Relaxed structures: YNbGe

In YNbGe, every Nb atom was replaced by Sc or Ti. Each began in the structure of YNbGe, and the atoms and the lattice relaxed within its symmetry.

YNbGe (I4/mmm), relaxed in BEEF-vdW (VASP):
{"group": "I4/mmm", "cell": {"a": 4.021, "c": 15.74}, "sites": [["Ge", "4e", 0, 0, 0.3736], ["Nb", "4c", 0, 0.5, 0], ["Y", "4e", 0, 0, 0.1748]]}

YScGe (I4/mmm), relaxed in r2SCAN (VASP):
{"group": "I4/mmm", "cell": {"a": 4.245, "c": 15.484}, "sites": [["Ge", "4e", 0, 0, 0.3712], ["Sc", "4c", 0, 0.5, 0], ["Y", "4e", 0, 0, 0.1768]]}

YScGe (I4/mmm), relaxed in PBEsol (VASP):
{"group": "I4/mmm", "cell": {"a": 4.191, "c": 15.349}, "sites": [["Ge", "4e", 0, 0, 0.3709], ["Sc", "4c", 0, 0.5, 0], ["Y", "4e", 0, 0, 0.1767]]}

YScGe (I4/mmm), relaxed in BEEF-vdW (VASP):
{"group": "I4/mmm", "cell": {"a": 4.245, "c": 15.516}, "sites": [["Ge", "4e", 0, 0, 0.3708], ["Sc", "4c", 0, 0.5, 0], ["Y", "4e", 0, 0, 0.1763]]}

YTiGe (I4/mmm), spin-polarized, relaxed in r2SCAN (VASP):
{"group": "I4/mmm", "cell": {"a": 4.06, "c": 15.423}, "sites": [["Ge", "4e", 0, 0, 0.3777], ["Ti", "4c", 0, 0.5, 0], ["Y", "4e", 0, 0, 0.1745]]}

YTiGe (I4/mmm), spin-polarized, relaxed in PBEsol (VASP):
{"group": "I4/mmm", "cell": {"a": 3.999, "c": 15.266}, "sites": [["Ge", "4e", 0, 0, 0.3774], ["Ti", "4c", 0, 0.5, 0], ["Y", "4e", 0, 0, 0.1746]]}

YTiGe (I4/mmm), spin-polarized, relaxed in BEEF-vdW (VASP):
{"group": "I4/mmm", "cell": {"a": 4.055, "c": 15.48}, "sites": [["Ge", "4e", 0, 0, 0.3775], ["Ti", "4c", 0, 0.5, 0], ["Y", "4e", 0, 0, 0.1741]]}

YScGe (I4/mmm), held on the lattice of YNbGe, relaxed in r2SCAN (VASP):
{"group": "I4/mmm", "cell": {"a": 4.012, "c": 15.747}, "sites": [["Ge", "4e", 0, 0, 0.371], ["Sc", "4c", 0, 0.5, 0], ["Y", "4e", 0, 0, 0.1788]]}

YScGe (I4/mmm), held on the lattice of YNbGe, relaxed in PBEsol (VASP):
{"group": "I4/mmm", "cell": {"a": 3.964, "c": 15.587}, "sites": [["Ge", "4e", 0, 0, 0.3706], ["Sc", "4c", 0, 0.5, 0], ["Y", "4e", 0, 0, 0.1794]]}

YScGe (I4/mmm), held on the lattice of YNbGe, relaxed in BEEF-vdW (VASP):
{"group": "I4/mmm", "cell": {"a": 4.021, "c": 15.74}, "sites": [["Ge", "4e", 0, 0, 0.3706], ["Sc", "4c", 0, 0.5, 0], ["Y", "4e", 0, 0, 0.179]]}
